Relaxed structures: In4BiTe2

In In4BiTe2, one Bi atom in 4 was replaced by Sn, Sb or Pb. All runs used one cell of 28 atoms, in which the atoms and the lattice relaxed.

In4BiTe2 (I41/amd), relaxed in r2SCAN:
{"group": "I4_1/amd", "origin": 2, "cell": {"a": 9.785, "c": 9.641}, "sites": [["Bi", "4a", 0, 0.25, 0.875], ["In", "16h", 0, 0.0634, 0.1803], ["Te", "8d", 0, 0, 0.5]]}

In4BiTe2 (I41/amd), relaxed in PBEsol:
{"group": "I4_1/amd", "origin": 2, "cell": {"a": 9.696, "c": 9.413}, "sites": [["Bi", "4a", 0, 0.25, 0.875], ["In", "16h", 0, 0.0654, 0.1774], ["Te", "8d", 0, 0, 0.5]]}

In4BiTe2 (I41/amd), relaxed in HSE06:
{"group": "I4_1/amd", "origin": 2, "cell": {"a": 9.767, "c": 9.738}, "sites": [["Bi", "4a", 0, 0.25, 0.875], ["In", "16h", 0, 0.0656, 0.1809], ["Te", "8d", 0, 0, 0.5]]}

Sn substituting for Bi in In4BiTe2 (I41/amd), 1 in 4, relaxed in r2SCAN:
{"group": "P-4m2", "cell": {"a": 9.753, "c": 9.613}, "sites": [["Bi", "1a", 0, 0, 0], ["Bi", "2g", 0, 0.5, 0.2517], ["In", "4j", 0, 0.1858, 0.3052], ["In", "4j", 0, 0.316, 0.9495], ["In", "4k", 0.192, 0.5, 0.5594], ["In", "4k", 0.3175, 0.5, 0.2079], ["Sn", "1c", 0.5, 0.5, 0.5], ["Te", "4j", 0, 0.25, 0.624], ["Te", "4k", 0.2485, 0.5, 0.8785]]}

Sn substituting for Bi in In4BiTe2 (I41/amd), 1 in 4, relaxed in PBEsol:
{"group": "P-4m2", "cell": {"a": 9.653, "c": 9.389}, "sites": [["Bi", "1a", 0, 0, 0], ["Bi", "2g", 0, 0.5, 0.2519], ["In", "4j", 0, 0.1838, 0.3027], ["In", "4j", 0, 0.3171, 0.9511], ["In", "4k", 0.1909, 0.5, 0.5559], ["In", "4k", 0.3188, 0.5, 0.2087], ["Sn", "1c", 0.5, 0.5, 0.5], ["Te", "4j", 0, 0.2514, 0.6252], ["Te", "4k", 0.2498, 0.5, 0.8805]]}

Sb substituting for Bi in In4BiTe2 (I41/amd), 1 in 4, relaxed in r2SCAN:
{"group": "P-4m2", "cell": {"a": 9.744, "c": 9.657}, "sites": [["Bi", "1a", 0, 0, 0], ["Bi", "2g", 0, 0.5, 0.2446], ["In", "4j", 0, 0.1865, 0.3068], ["In", "4j", 0, 0.3134, 0.9438], ["In", "4k", 0.1919, 0.5, 0.5572], ["In", "4k", 0.3149, 0.5, 0.1995], ["Sb", "1c", 0.5, 0.5, 0.5], ["Te", "4j", 0, 0.2494, 0.6232], ["Te", "4k", 0.2504, 0.5, 0.8738]]}

Sb substituting for Bi in In4BiTe2 (I41/amd), 1 in 4, relaxed in PBEsol:
{"group": "P-4m2", "cell": {"a": 9.671, "c": 9.393}, "sites": [["Bi", "1a", 0, 0, 0], ["Bi", "2g", 0, 0.5, 0.2505], ["In", "4j", 0, 0.1837, 0.3015], ["In", "4j", 0, 0.3154, 0.9467], ["In", "4k", 0.189, 0.5, 0.5544], ["In", "4k", 0.317, 0.5, 0.2026], ["Sb", "1c", 0.5, 0.5, 0.5], ["Te", "4j", 0, 0.2497, 0.6239], ["Te", "4k", 0.2514, 0.5, 0.8761]]}

Sb substituting for Bi in In4BiTe2 (I41/amd), 1 in 4, relaxed in HSE06:
{"group": "P-4m2", "cell": {"a": 9.753, "c": 9.699}, "sites": [["Bi", "1a", 0, 0, 0], ["Bi", "2g", 0, 0.5, 0.2468], ["In", "4j", 0, 0.1846, 0.3062], ["In", "4j", 0, 0.3158, 0.9408], ["In", "4k", 0.1887, 0.5, 0.5569], ["In", "4k", 0.3175, 0.5, 0.2019], ["Sb", "1c", 0.5, 0.5, 0.5], ["Te", "4j", 0, 0.2483, 0.623], ["Te", "4k", 0.2517, 0.5, 0.8742]]}

Pb substituting for Bi in In4BiTe2 (I41/amd), 1 in 4, relaxed in r2SCAN:
{"group": "P-4m2", "cell": {"a": 9.796, "c": 9.613}, "sites": [["Bi", "1a", 0, 0, 0], ["Bi", "2g", 0, 0.5, 0.2541], ["In", "4j", 0, 0.1862, 0.3044], ["In", "4j", 0, 0.3155, 0.9479], ["In", "4k", 0.1864, 0.5, 0.5548], ["In", "4k", 0.3152, 0.5, 0.2], ["Pb", "1c", 0.5, 0.5, 0.5], ["Te", "4j", 0, 0.25, 0.6256], ["Te", "4k", 0.2484, 0.5, 0.8798]]}

Pb substituting for Bi in In4BiTe2 (I41/amd), 1 in 4, relaxed in PBEsol:
{"group": "P-4m2", "cell": {"a": 9.688, "c": 9.389}, "sites": [["Bi", "1a", 0, 0, 0], ["Bi", "2g", 0, 0.5, 0.2515], ["In", "4j", 0, 0.1836, 0.3024], ["In", "4j", 0, 0.3176, 0.9515], ["In", "4k", 0.1861, 0.5, 0.5528], ["In", "4k", 0.3177, 0.5, 0.2033], ["Pb", "1c", 0.5, 0.5, 0.5], ["Te", "4j", 0, 0.2505, 0.6257], ["Te", "4k", 0.2489, 0.5, 0.8791]]}

Pb substituting for Bi in In4BiTe2 (I41/amd), 1 in 4, relaxed in HSE06:
{"group": "P-4m2", "cell": {"a": 9.819, "c": 9.613}, "sites": [["Bi", "1a", 0, 0, 0], ["Bi", "2g", 0, 0.5, 0.2501], ["In", "4j", 0, 0.1844, 0.3058], ["In", "4j", 0, 0.3158, 0.9469], ["In", "4k", 0.1825, 0.5, 0.5527], ["In", "4k", 0.3181, 0.5, 0.1961], ["Pb", "1c", 0.5, 0.5, 0.5], ["Te", "4j", 0, 0.2521, 0.6269], ["Te", "4k", 0.246, 0.5, 0.8797]]}
